Crystal record: Y3Ni2Al7 (R-3m)

The starting structure is that of Y3Cu2Al7 (R-3m), with Cu replaced by Ni.

VASP relaxed the atoms and the lattice in PBE, with PBE PAW potentials (Al, Ni_pv, Y_sv), a 520 eV cutoff, Gaussian smearing of 0.1 eV and 6×6×6 k-points along the computed cell's own vectors. The spins are collinear and spin–orbit coupling is left out, so no moment has an orbital part. An atom's moment is the part within a sphere round it, so the atoms' moments needn't add up to the cell's.

Computing times, on virtual CPUs of a shared Intel Xeon server
Method | k-points | Work | Runs | Total CPU time
PBE (VASP) | 6×6×6 | 1 cell of 12 atoms, relaxed | 5 | 5.5 h
A total includes any relaxation, mostly from another method's geometry, and further runs for band edges, spin states, other properties or references, whose cells and meshes can differ.

The PBE formation energy is against the pure elements, each relaxed by the same method, and has no fitted corrections. In a test on known compounds, such values lay typically 0.05 eV per atom from measured enthalpies, and over 0.18 in one case of ten. It doesn't show whether the crystal is stable against other compounds.

The crystal is trigonal, R-3m (No. 166, hexagonal axes), with a = 5.456 Å, c = 25.331 Å. These and the sites are of the conventional cell, and the computed one has 12 atoms.

Element | Site | Position | Spin moment in PBE (μB)
Al | 18h | 0.5025, 0.0051, 0.0755 | 0.00
Al | 3b | 0, 0, 1/2 | 0.00
Ni | 6c | 0, 0, 0.3353 | 0.00
Y | 3a | 0, 0, 0 | 0.00
Y | 6c | 0, 0, 0.1437 | 0.00

Net spin moment of the 12-atom cell: PBE gives 0.00 μB
Formation energy: PBE gives −0.585 eV/atom
Volume: PBE gives 18.14 Å³ per atom

In PBE the state given has no atom with a moment of 0.1 μB or more, and no gap or one of under 0.1 eV. Its spins started with sizes of 1.5 μB on Ni. The crystal was first relaxed from a start with parallel spins, and two other patterns of signs were then tried at that geometry. Both ended with much the same moments as the first. An order that wasn't tried may lie lower. The relaxation kept the symmetry of the atoms and their starting spins. Any distortions of under 0.02 Å were then averaged out.